Relaxed structures: Ba2LaNbO6

In Ba2LaNbO6, one O atom in 18 (3-fold site) was replaced by F or Cl. All runs used one cell of 30 atoms, in which the atoms and the lattice relaxed.

F substituting for O (3-fold site) in Ba2LaNbO6 (C2/m), 1 in 18, relaxed in PBE (VASP):
30
Lattice="0 6.2024 0.0196 0 0.1431 8.7513 9.2034 -3.0297 4.3658" pbc="T T T"
O 3.094 0.417 1.991
Ba 0 6.131 2.145
Ba 3.152 3.172 2.21
F 0 2.622 2.342
O 1.392 4.527 3.935
O 7.564 -1.598 4.063
O 4.687 4.571 4.096
La 3.017 0.061 4.377
Nb 6.133 3.166 4.391
Nb 0 3.237 4.561
O 4.706 1.74 4.666
O 1.394 1.809 4.705
O 7.582 1.769 4.728
O 6.11 3.59 6.376
O 0 3.733 6.389
Ba 6.051 0.142 6.576
Ba 3.19 3.152 6.581
Ba 0 0.237 6.67
O 3.045 -0.277 6.767
O 7.811 1.497 8.301
O 1.64 1.575 8.448
O 4.517 1.541 8.462
La 0 3.266 8.715
Nb 3.07 0.136 8.757
La 6.186 3.234 8.762
O 4.497 -1.29 9.031
O 7.809 -1.22 9.071
O 1.621 4.942 9.113
Ba 6.014 0.122 10.947
O 6.158 2.895 11.152

Cl substituting for O (3-fold site) in Ba2LaNbO6 (C2/m), 1 in 18, relaxed in PBE (VASP):
30
Lattice="0 6.2214 0.075 0 0.2207 9.0241 9.1541 -3.0003 4.4745" pbc="T T T"
O 3.046 0.353 2.01
Ba 0 5.808 2.149
Ba 3.232 3.247 2.281
Cl 0 2.489 2.463
O 7.509 -1.596 4.1
O 1.4 4.576 4.165
O 4.647 4.659 4.314
La 2.951 0.139 4.511
Nb 6.087 3.227 4.529
O 4.629 1.809 4.781
O 7.501 1.758 4.791
Nb 0 3.33 4.886
O 1.395 1.923 5.121
O 6.108 3.574 6.559
O 0 3.988 6.644
Ba 5.922 0.247 6.755
Ba 3.235 3.245 6.804
Ba 0 0.341 6.904
O 3.127 -0.159 6.972
O 1.645 1.625 8.65
O 7.754 1.575 8.639
O 4.507 1.658 8.788
La 0 3.318 8.823
Nb 3.067 0.227 9.003
La 6.203 3.36 9.06
O 4.525 -1.191 9.256
O 1.653 4.979 9.34
O 7.759 -1.077 9.595
Ba 5.919 0.245 11.278
O 6.027 3.062 11.522
